Relaxed structures: Al2NP

In Al2NP, one P atom in 7 was replaced by O or Sn. All runs used one cell of 28 atoms, in which the atoms and the lattice relaxed.

Al2NP (R3m), relaxed in rVV10:
{"group": "R3m", "cell": {"a": 3.497, "c": 17.513}, "sites": [["Al", "3a", 0, 0, 0.0914], ["Al", "3a", 0, 0, 0.6178], ["N", "3a", 0, 0, 0.7271], ["P", "3a", 0, 0, 0.2259]]}

Al2NP (R3m), relaxed in r2SCAN+D3(BJ)-ATM:
{"group": "R3m", "cell": {"a": 3.448, "c": 17.349}, "sites": [["Al", "3a", 0, 0, 0.3816], ["Al", "3a", 0, 0, 0.9091], ["N", "3a", 0, 0, 0.2726], ["P", "3a", 0, 0, 0.7745]]}

O substituting for P in Al2NP (R3m), 1 in 7, relaxed in r2SCAN+D3(BJ):
{"group": "R3", "cell": {"a": 8.912, "c": 17.523}, "sites": [["Al", "3a", 0, 0, 0.1389], ["Al", "3a", 0, 0, 0.69], ["Al", "9b", 0.0414, 0.2144, 0.3586], ["Al", "9b", 0.0446, 0.2374, 0.8283], ["Al", "9b", 0.1416, 0.7143, 0.1645], ["Al", "9b", 0.1532, 0.7253, 0.6884], ["N", "3a", 0, 0, 0.7984], ["N", "9b", 0.0473, 0.2361, 0.4663], ["N", "9b", 0.1437, 0.7164, 0.7984], ["O", "3a", 0, 0, 0.3406], ["P", "9b", 0.0627, 0.2535, 0.961], ["P", "9b", 0.1433, 0.7252, 0.2974]]}

O substituting for P in Al2NP (R3m), 1 in 7, relaxed in rVV10:
{"group": "R3", "cell": {"a": 9.062, "c": 17.698}, "sites": [["Al", "3a", 0, 0, 0.1458], ["Al", "3a", 0, 0, 0.6901], ["Al", "9b", 0.0409, 0.2141, 0.3579], ["Al", "9b", 0.0441, 0.2378, 0.8286], ["Al", "9b", 0.1425, 0.7154, 0.1639], ["Al", "9b", 0.1503, 0.727, 0.6878], ["N", "3a", 0, 0, 0.7987], ["N", "9b", 0.0481, 0.2361, 0.4657], ["N", "9b", 0.1458, 0.7165, 0.7977], ["O", "3a", 0, 0, 0.3388], ["P", "9b", 0.0627, 0.2513, 0.9623], ["P", "9b", 0.1453, 0.7265, 0.2973]]}

O substituting for P in Al2NP (R3m), 1 in 7, relaxed in r2SCAN+D3(BJ)-ATM:
{"group": "R3", "cell": {"a": 8.921, "c": 17.54}, "sites": [["Al", "3a", 0, 0, 0.1386], ["Al", "3a", 0, 0, 0.69], ["Al", "9b", 0.0414, 0.2144, 0.3587], ["Al", "9b", 0.0447, 0.2375, 0.8283], ["Al", "9b", 0.1416, 0.7143, 0.1646], ["Al", "9b", 0.1532, 0.7252, 0.6884], ["N", "3a", 0, 0, 0.7983], ["N", "9b", 0.0473, 0.2361, 0.4663], ["N", "9b", 0.1436, 0.7164, 0.7983], ["O", "3a", 0, 0, 0.3408], ["P", "9b", 0.0627, 0.2536, 0.961], ["P", "9b", 0.1433, 0.7252, 0.2975]]}

Sn substituting for P in Al2NP (R3m), 1 in 7, spin-polarized, relaxed in r2SCAN+D3(BJ):
28
Lattice="-1.7702 -4.9826 -5.8847 -4.6665 3.3425 -5.5589 3.984 1.6656 -6.5653" pbc="T T T"
P -0.529 -1.577 -14.016
P -3.634 -0.012 -13.761
Al -0.335 1.707 -11.752
Al -0.293 -1.643 -11.666
Al -3.175 0.025 -11.467
N 1.662 -1.607 -11.423
N -1.22 0.069 -11.198
N -1.3 3.301 -11.198
Al -6.151 -1.625 -11.096
N -4.011 -1.668 -10.998
Al 2.083 -1.93 -9.593
Al -0.903 -3.084 -9.381
Al -0.814 -0.236 -9.375
Al 1.917 1.687 -9.445
Al -0.843 3.541 -9.326
Al -4.466 -1.673 -9.201
Al -3.664 1.829 -8.838
P 1.237 -0.172 -8.346
P -1.514 1.584 -8.119
Sn -2.383 -1.61 -7.642
P -4.41 0.078 -7.566
Al 1.437 -0.054 -5.964
Al -1.389 1.657 -5.663
Al -1.399 -1.618 -5.272
N 0.555 1.584 -5.338
N 0.583 -1.666 -5.148
N -2.324 0.092 -4.768
P 0.051 0.2 -2.103

Sn substituting for P in Al2NP (R3m), 1 in 7, spin-polarized, relaxed in rVV10:
28
Lattice="-1.7876 -5.0566 -5.9481 -4.7351 3.3895 -5.6096 4.0778 1.6913 -6.6534" pbc="T T T"
P -0.505 -1.609 -14.194
P -3.647 -0.019 -13.928
Al -0.307 1.734 -11.892
Al -0.268 -1.66 -11.819
N 1.711 -1.627 -11.55
Al -3.194 0.017 -11.595
N -1.203 0.069 -11.325
N -1.295 3.344 -11.319
Al -6.261 -1.649 -11.208
N -4.02 -1.692 -11.106
Al 2.151 -1.947 -9.698
Al 1.993 1.713 -9.556
Al -0.886 -3.134 -9.478
Al -0.796 -0.228 -9.477
Al -0.833 3.57 -9.422
Al -4.541 -1.698 -9.305
Al -3.708 1.845 -8.921
P 1.284 -0.164 -8.453
P -1.531 1.599 -8.204
Sn -2.4 -1.628 -7.739
P -4.479 0.081 -7.643
Al 1.476 -0.056 -6.035
Al -1.388 1.684 -5.718
N 0.592 1.615 -5.395
Al -1.414 -1.644 -5.329
N 0.608 -1.692 -5.209
N -2.348 0.091 -4.814
P 0.061 0.197 -2.132

Sn substituting for P in Al2NP (R3m), 1 in 7, spin-polarized, relaxed in r2SCAN+D3(BJ)-ATM:
28
Lattice="-1.7723 -4.9889 -5.8891 -4.6726 3.3462 -5.5624 3.9911 1.6676 -6.5709" pbc="T T T"
P -0.528 -1.58 -14.029
P -3.636 -0.012 -13.773
Al -0.334 1.709 -11.761
Al -0.292 -1.644 -11.675
Al -3.177 0.024 -11.476
N 1.665 -1.608 -11.432
N -1.22 0.069 -11.207
N -1.3 3.304 -11.205
Al -6.161 -1.627 -11.102
N -4.013 -1.67 -11.005
Al 2.087 -1.931 -9.601
Al 1.923 1.689 -9.452
Al -0.902 -3.089 -9.387
Al -0.813 -0.235 -9.382
Al -0.842 3.543 -9.332
Al -4.472 -1.675 -9.208
Al -3.67 1.829 -8.844
P 1.24 -0.171 -8.354
P -1.517 1.585 -8.126
Sn -2.386 -1.612 -7.65
P -4.417 0.077 -7.571
Al 1.44 -0.055 -5.968
Al -1.389 1.659 -5.667
Al -1.401 -1.62 -5.277
N 0.558 1.586 -5.341
N 0.584 -1.668 -5.152
N -2.326 0.092 -4.771
P 0.051 0.2 -2.105
